Monoclinic Ta4Cr2N3 from first principles

Ta4Cr2N3 was built from Ta4Nb2N3 (C2/m; itself made from Ta2N by substitution) by replacing Nb by Cr.

Quantum ESPRESSO relaxed the cell in PBEsol, with GBRV 1.5 ultrasoft PBEsol pseudopotentials, cutoffs of 50 Ry for the orbitals and 400 Ry for the density, and Gaussian smearing of 0.1 eV. That geometry also served for r2SCAN (VASP) and LDA (VASP). A copy was also relaxed with the machine-learned potential MACE-MPA-0.

Computing times, on virtual CPUs of a shared AMD EPYC server
Method | k-points | One run
PBEsol (Quantum ESPRESSO) | 7×7×6 | 3.8 min on 16 CPUs
LDA (VASP) | 7×7×6 | not given
r2SCAN (VASP) | 7×7×6 | not given
MACE-MPA-0 | n/a | under 1 s on 1 CPU
One run is the wall time to compute the 9-atom cell from scratch, at fixed geometry with those k-points, plus any analysis of its bands, orbitals and charges, which differs between methods.

The density of states is a broadened average over interpolated bands, and can be 20% or more from the value at the Fermi level itself. Bulk Ta4Cr2N3 was computed with parallel spins. At its relaxed geometry under PBEsol, one antiparallel start ends about 20 meV per magnetic atom higher, and no other order was tried.

{"space_group": "C2/m (No. 12)", "abc_angstrom": [5.036, 8.958, 4.778], "angles": [90, 94.32, 90], "sites": [["N", "4h", 0, 0.3345, 0.5], ["N", "2a", 0, 0, 0], ["Cr", "4i", 0.325, 0, 0.2719], ["Ta", "8j", 0.319, 0.3374, 0.2396]]}

At 0 K, MACE-MPA-0 finds no imaginary vibration in a supercell of 72 atoms.

Formation energy (eV/atom): PBEsol gives −0.840, MACE-MPA-0 gives −0.683
Spin moment per atom (μB): PBEsol gives 0.21, r2SCAN gives 0.39, LDA gives 0.11
Volume per atom (Å³): PBEsol gives 11.94, MACE-MPA-0 gives 12.16
Bulk modulus (GPa): MACE-MPA-0 gives 197
Density of states at E_F (states/eV per atom): PBEsol gives 0.63, r2SCAN gives 0.49, LDA gives 0.75

It has no band gap in PBEsol, and the states at the Fermi level are mainly Cr d and Ta d.